Relaxed structures: Nb2Ni2GeSi

In Nb2Ni2GeSi, one Nb atom in 8 (next to 4 Ge, 4 Nb, 4 Ni and 1 Si) was replaced by Ti, Mo or Ta. All runs used one cell of 24 atoms, in which the atoms and the lattice relaxed.

Nb2Ni2GeSi (P4mm), relaxed in PBEsol (our DFT code):
{"group": "P4mm", "cell": {"a": 3.57, "c": 6.439}, "sites": [["Ge", "1a", 0, 0, 0.5884], ["Nb", "1a", 0, 0, 0.0011], ["Nb", "1b", 0.5, 0.5, 0.7179], ["Ni", "2c", 0, 0.5, 0.3473], ["Si", "1b", 0.5, 0.5, 0.1244]]}

Nb2Ni2GeSi (P4mm), relaxed in BEEF-vdW (VASP):
{"group": "P4mm", "cell": {"a": 3.61, "c": 6.532}, "sites": [["Ge", "1a", 0, 0, 0.5899], ["Nb", "1a", 0, 0, 0.0011], ["Nb", "1b", 0.5, 0.5, 0.7195], ["Ni", "2c", 0, 0.5, 0.3467], ["Si", "1b", 0.5, 0.5, 0.1227]]}

Nb2Ni2GeSi (P4mm), relaxed in r2SCAN+SOC (our DFT code):
{"group": "P4mm", "cell": {"a": 3.585, "c": 6.473}, "sites": [["Ge", "1a", 0, 0, 0.5869], ["Nb", "1a", 0, 0, 0.0007], ["Nb", "1b", 0.5, 0.5, 0.7192], ["Ni", "2c", 0, 0.5, 0.3469], ["Si", "1b", 0.5, 0.5, 0.126]]}

Nb2Ni2GeSi (P4mm), relaxed in HSE06 (our DFT code):
{"group": "P4mm", "cell": {"a": 3.573, "c": 6.463}, "sites": [["Ge", "1a", 0, 0, 0.5862], ["Nb", "1a", 0, 0, 0.9992], ["Nb", "1b", 0.5, 0.5, 0.7208], ["Ni", "2c", 0, 0.5, 0.3468], ["Si", "1b", 0.5, 0.5, 0.1268]]}

Nb2Ni2GeSi (P4mm), relaxed in optB88-vdW (CP2K):
{"group": "P4mm", "cell": {"a": 3.622, "c": 6.515}, "sites": [["Ge", "1a", 0, 0, 0.5893], ["Nb", "1a", 0, 0, 0.0019], ["Nb", "1b", 0.5, 0.5, 0.7201], ["Ni", "2c", 0, 0.5, 0.3457], ["Si", "1b", 0.5, 0.5, 0.1238]]}

Ti substituting for Nb (next to 4 Ge, 4 Nb, 4 Ni and 1 Si) in Nb2Ni2GeSi (P4mm), 1 in 8, relaxed in r2SCAN (our DFT code):
{"group": "I4mm", "cell": {"a": 7.175, "c": 12.893}, "sites": [["Ge", "8c", 0.2486, 0.2486, 0.4557], ["Nb", "2a", 0, 0, 0.8919], ["Nb", "4b", 0, 0.5, 0.3912], ["Nb", "8c", 0.2498, 0.2498, 0.7488], ["Ni", "8d", 0, 0.2495, 0.0761], ["Ni", "8d", 0, 0.2503, 0.5764], ["Si", "2a", 0, 0, 0.189], ["Si", "2a", 0, 0, 0.6873], ["Si", "4b", 0, 0.5, 0.1874], ["Ti", "2a", 0, 0, 0.3935]]}

Ti substituting for Nb (next to 4 Ge, 4 Nb, 4 Ni and 1 Si) in Nb2Ni2GeSi (P4mm), 1 in 8, relaxed in PBEsol (our DFT code):
{"group": "I4mm", "cell": {"a": 7.144, "c": 12.828}, "sites": [["Ge", "8c", 0.2484, 0.2484, 0.4549], ["Nb", "2a", 0, 0, 0.8925], ["Nb", "4b", 0, 0.5, 0.3918], ["Nb", "8c", 0.2499, 0.2499, 0.7487], ["Ni", "8d", 0, 0.2495, 0.0758], ["Ni", "8d", 0, 0.2503, 0.5762], ["Si", "2a", 0, 0, 0.1898], ["Si", "2a", 0, 0, 0.6881], ["Si", "4b", 0, 0.5, 0.1882], ["Ti", "2a", 0, 0, 0.3939]]}

Ti substituting for Nb (next to 4 Ge, 4 Nb, 4 Ni and 1 Si) in Nb2Ni2GeSi (P4mm), 1 in 8, relaxed in BEEF-vdW (VASP):
{"group": "I4mm", "cell": {"a": 7.224, "c": 13.018}, "sites": [["Ge", "8c", 0.2484, 0.2484, 0.4541], ["Nb", "2a", 0, 0, 0.8917], ["Nb", "4b", 0, 0.5, 0.3911], ["Nb", "8c", 0.2499, 0.2499, 0.7488], ["Ni", "8d", 0, 0.2495, 0.0761], ["Ni", "8d", 0, 0.2503, 0.5766], ["Si", "2a", 0, 0, 0.1908], ["Si", "2a", 0, 0, 0.689], ["Si", "4b", 0, 0.5, 0.189], ["Ti", "2a", 0, 0, 0.3929]]}

Ti substituting for Nb (next to 4 Ge, 4 Nb, 4 Ni and 1 Si) in Nb2Ni2GeSi (P4mm), 1 in 8, relaxed in r2SCAN+SOC (our DFT code):
{"group": "I4mm", "cell": {"a": 7.173, "c": 12.899}, "sites": [["Ge", "8c", 0.2485, 0.2485, 0.4557], ["Nb", "2a", 0, 0, 0.8918], ["Nb", "4b", 0, 0.5, 0.3911], ["Nb", "8c", 0.2498, 0.2498, 0.7489], ["Ni", "8d", 0, 0.2495, 0.0761], ["Ni", "8d", 0, 0.2503, 0.5764], ["Si", "2a", 0, 0, 0.189], ["Si", "2a", 0, 0, 0.6873], ["Si", "4b", 0, 0.5, 0.1874], ["Ti", "2a", 0, 0, 0.3933]]}

Ti substituting for Nb (next to 4 Ge, 4 Nb, 4 Ni and 1 Si) in Nb2Ni2GeSi (P4mm), 1 in 8, relaxed in HSE06 (our DFT code):
{"group": "I4mm", "cell": {"a": 7.152, "c": 12.871}, "sites": [["Ge", "8c", 0.249, 0.249, 0.456], ["Nb", "2a", 0, 0, 0.8908], ["Nb", "4b", 0, 0.5, 0.3903], ["Nb", "8c", 0.2497, 0.2497, 0.7495], ["Ni", "8d", 0, 0.2497, 0.0763], ["Ni", "8d", 0, 0.25, 0.5763], ["Si", "2a", 0, 0, 0.189], ["Si", "2a", 0, 0, 0.6866], ["Si", "4b", 0, 0.5, 0.1869], ["Ti", "2a", 0, 0, 0.3937]]}

Ti substituting for Nb (next to 4 Ge, 4 Nb, 4 Ni and 1 Si) in Nb2Ni2GeSi (P4mm), 1 in 8, relaxed in optB88-vdW (CP2K):
{"group": "I4mm", "cell": {"a": 7.25, "c": 12.971}, "sites": [["Ge", "8c", 0.2483, 0.2483, 0.4542], ["Nb", "2a", 0, 0, 0.8916], ["Nb", "4b", 0, 0.5, 0.3911], ["Nb", "8c", 0.2498, 0.2498, 0.748], ["Ni", "8d", 0, 0.2487, 0.0767], ["Ni", "8d", 0, 0.2511, 0.5769], ["Si", "2a", 0, 0, 0.1911], ["Si", "2a", 0, 0, 0.6881], ["Si", "4b", 0, 0.5, 0.1886], ["Ti", "2a", 0, 0, 0.3936]]}

Mo substituting for Nb (next to 4 Ge, 4 Nb, 4 Ni and 1 Si) in Nb2Ni2GeSi (P4mm), 1 in 8, relaxed in r2SCAN (our DFT code):
{"group": "I4mm", "cell": {"a": 7.134, "c": 12.974}, "sites": [["Ge", "8c", 0.2469, 0.2469, 0.4568], ["Mo", "2a", 0, 0, 0.3847], ["Nb", "2a", 0, 0, 0.8911], ["Nb", "4b", 0, 0.5, 0.3892], ["Nb", "8c", 0.2499, 0.2499, 0.2508], ["Ni", "8d", 0, 0.249, 0.0764], ["Ni", "8d", 0, 0.2496, 0.5773], ["Si", "2a", 0, 0, 0.1878], ["Si", "2a", 0, 0, 0.6881], ["Si", "4b", 0, 0.5, 0.1861]]}

Mo substituting for Nb (next to 4 Ge, 4 Nb, 4 Ni and 1 Si) in Nb2Ni2GeSi (P4mm), 1 in 8, relaxed in PBEsol (our DFT code):
{"group": "I4mm", "cell": {"a": 7.105, "c": 12.908}, "sites": [["Ge", "8c", 0.247, 0.247, 0.456], ["Mo", "2a", 0, 0, 0.3856], ["Nb", "2a", 0, 0, 0.8916], ["Nb", "4b", 0, 0.5, 0.3897], ["Nb", "8c", 0.2499, 0.2499, 0.2506], ["Ni", "8d", 0, 0.2491, 0.0761], ["Ni", "8d", 0, 0.2495, 0.577], ["Si", "2a", 0, 0, 0.1885], ["Si", "2a", 0, 0, 0.6889], ["Si", "4b", 0, 0.5, 0.1869]]}

Mo substituting for Nb (next to 4 Ge, 4 Nb, 4 Ni and 1 Si) in Nb2Ni2GeSi (P4mm), 1 in 8, relaxed in BEEF-vdW (VASP):
{"group": "I4mm", "cell": {"a": 7.185, "c": 13.102}, "sites": [["Ge", "8c", 0.247, 0.247, 0.4554], ["Mo", "2a", 0, 0, 0.3846], ["Nb", "2a", 0, 0, 0.8909], ["Nb", "4b", 0, 0.5, 0.3889], ["Nb", "8c", 0.2499, 0.2499, 0.2506], ["Ni", "8d", 0, 0.2492, 0.0764], ["Ni", "8d", 0, 0.2495, 0.5775], ["Si", "2a", 0, 0, 0.1891], ["Si", "2a", 0, 0, 0.6897], ["Si", "4b", 0, 0.5, 0.1878]]}

Mo substituting for Nb (next to 4 Ge, 4 Nb, 4 Ni and 1 Si) in Nb2Ni2GeSi (P4mm), 1 in 8, relaxed in r2SCAN+SOC (our DFT code):
{"group": "I4mm", "cell": {"a": 7.134, "c": 12.973}, "sites": [["Ge", "8c", 0.2469, 0.2469, 0.4567], ["Mo", "2a", 0, 0, 0.3847], ["Nb", "2a", 0, 0, 0.891], ["Nb", "4b", 0, 0.5, 0.3892], ["Nb", "8c", 0.2499, 0.2499, 0.2508], ["Ni", "8d", 0, 0.2489, 0.0764], ["Ni", "8d", 0, 0.2496, 0.5773], ["Si", "2a", 0, 0, 0.1879], ["Si", "2a", 0, 0, 0.6881], ["Si", "4b", 0, 0.5, 0.1862]]}

Mo substituting for Nb (next to 4 Ge, 4 Nb, 4 Ni and 1 Si) in Nb2Ni2GeSi (P4mm), 1 in 8, relaxed in HSE06 (our DFT code):
{"group": "I4mm", "cell": {"a": 7.102, "c": 12.979}, "sites": [["Ge", "8c", 0.246, 0.246, 0.4571], ["Mo", "2a", 0, 0, 0.3823], ["Nb", "2a", 0, 0, 0.8908], ["Nb", "4b", 0, 0.5, 0.3879], ["Nb", "8c", 0.2497, 0.2497, 0.252], ["Ni", "8d", 0, 0.2485, 0.0763], ["Ni", "8d", 0, 0.2498, 0.5775], ["Si", "2a", 0, 0, 0.1868], ["Si", "2a", 0, 0, 0.6884], ["Si", "4b", 0, 0.5, 0.1856]]}

Mo substituting for Nb (next to 4 Ge, 4 Nb, 4 Ni and 1 Si) in Nb2Ni2GeSi (P4mm), 1 in 8, relaxed in optB88-vdW (CP2K):
{"group": "I4mm", "cell": {"a": 7.205, "c": 13.078}, "sites": [["Ge", "8c", 0.2471, 0.2471, 0.4558], ["Mo", "2a", 0, 0, 0.3836], ["Nb", "2a", 0, 0, 0.8904], ["Nb", "4b", 0, 0.5, 0.3884], ["Nb", "8c", 0.2498, 0.2498, 0.7504], ["Ni", "8d", 0, 0.2484, 0.0772], ["Ni", "8d", 0, 0.2503, 0.5777], ["Si", "2a", 0, 0, 0.1889], ["Si", "2a", 0, 0, 0.6886], ["Si", "4b", 0, 0.5, 0.1871]]}

Ta substituting for Nb (next to 4 Ge, 4 Nb, 4 Ni and 1 Si) in Nb2Ni2GeSi (P4mm), 1 in 8, relaxed in r2SCAN (our DFT code):
{"group": "I4mm", "cell": {"a": 7.168, "c": 12.937}, "sites": [["Ge", "8c", 0.2499, 0.2499, 0.9566], ["Nb", "2a", 0, 0, 0.8905], ["Nb", "4b", 0, 0.5, 0.3903], ["Nb", "8c", 0.2495, 0.2495, 0.2498], ["Ni", "8d", 0, 0.2494, 0.5763], ["Ni", "8d", 0, 0.2501, 0.0766], ["Si", "2a", 0, 0, 0.1871], ["Si", "2a", 0, 0, 0.6874], ["Si", "4b", 0, 0.5, 0.1868], ["Ta", "2a", 0, 0, 0.3906]]}

Ta substituting for Nb (next to 4 Ge, 4 Nb, 4 Ni and 1 Si) in Nb2Ni2GeSi (P4mm), 1 in 8, relaxed in PBEsol (our DFT code):
{"group": "I4mm", "cell": {"a": 7.139, "c": 12.874}, "sites": [["Ge", "8c", 0.2497, 0.2497, 0.9559], ["Nb", "2a", 0, 0, 0.891], ["Nb", "4b", 0, 0.5, 0.3908], ["Nb", "8c", 0.2495, 0.2495, 0.2497], ["Ni", "8d", 0, 0.2495, 0.5761], ["Ni", "8d", 0, 0.2502, 0.0764], ["Si", "2a", 0, 0, 0.1877], ["Si", "2a", 0, 0, 0.6881], ["Si", "4b", 0, 0.5, 0.1877], ["Ta", "2a", 0, 0, 0.3911]]}

Ta substituting for Nb (next to 4 Ge, 4 Nb, 4 Ni and 1 Si) in Nb2Ni2GeSi (P4mm), 1 in 8, relaxed in BEEF-vdW (VASP):
{"group": "I4mm", "cell": {"a": 7.218, "c": 13.063}, "sites": [["Ge", "8c", 0.2497, 0.2497, 0.9551], ["Nb", "2a", 0, 0, 0.8902], ["Nb", "4b", 0, 0.5, 0.3901], ["Nb", "8c", 0.2495, 0.2495, 0.2497], ["Ni", "8d", 0, 0.2495, 0.5764], ["Ni", "8d", 0, 0.2502, 0.0767], ["Si", "2a", 0, 0, 0.1885], ["Si", "2a", 0, 0, 0.689], ["Si", "4b", 0, 0.5, 0.1885], ["Ta", "2a", 0, 0, 0.3902]]}

Ta substituting for Nb (next to 4 Ge, 4 Nb, 4 Ni and 1 Si) in Nb2Ni2GeSi (P4mm), 1 in 8, relaxed in r2SCAN+SOC (our DFT code):
{"group": "I4mm", "cell": {"a": 7.167, "c": 12.938}, "sites": [["Ge", "8c", 0.2499, 0.2499, 0.9566], ["Nb", "2a", 0, 0, 0.8905], ["Nb", "4b", 0, 0.5, 0.3902], ["Nb", "8c", 0.2495, 0.2495, 0.2499], ["Ni", "8d", 0, 0.2494, 0.5763], ["Ni", "8d", 0, 0.2501, 0.0766], ["Si", "2a", 0, 0, 0.1872], ["Si", "2a", 0, 0, 0.6875], ["Si", "4b", 0, 0.5, 0.1868], ["Ta", "2a", 0, 0, 0.3906]]}

Ta substituting for Nb (next to 4 Ge, 4 Nb, 4 Ni and 1 Si) in Nb2Ni2GeSi (P4mm), 1 in 8, relaxed in HSE06 (our DFT code):
{"group": "I4mm", "cell": {"a": 7.146, "c": 12.919}, "sites": [["Ge", "8c", 0.2495, 0.2495, 0.957], ["Nb", "2a", 0, 0, 0.8895], ["Nb", "4b", 0, 0.5, 0.3895], ["Nb", "8c", 0.2497, 0.2497, 0.2505], ["Ni", "8d", 0, 0.2494, 0.5763], ["Ni", "8d", 0, 0.2502, 0.0767], ["Si", "2a", 0, 0, 0.1866], ["Si", "2a", 0, 0, 0.6868], ["Si", "4b", 0, 0.5, 0.1864], ["Ta", "2a", 0, 0, 0.39]]}

Ta substituting for Nb (next to 4 Ge, 4 Nb, 4 Ni and 1 Si) in Nb2Ni2GeSi (P4mm), 1 in 8, relaxed in optB88-vdW (CP2K):
{"group": "I4mm", "cell": {"a": 7.239, "c": 13.028}, "sites": [["Ge", "8c", 0.2499, 0.2499, 0.9554], ["Nb", "2a", 0, 0, 0.8899], ["Nb", "4b", 0, 0.5, 0.3897], ["Nb", "8c", 0.2495, 0.2495, 0.2493], ["Ni", "8d", 0, 0.2498, 0.0772], ["Ni", "8d", 0, 0.2498, 0.5769], ["Si", "2a", 0, 0, 0.1883], ["Si", "2a", 0, 0, 0.6883], ["Si", "4b", 0, 0.5, 0.1879], ["Ta", "2a", 0, 0, 0.3902]]}
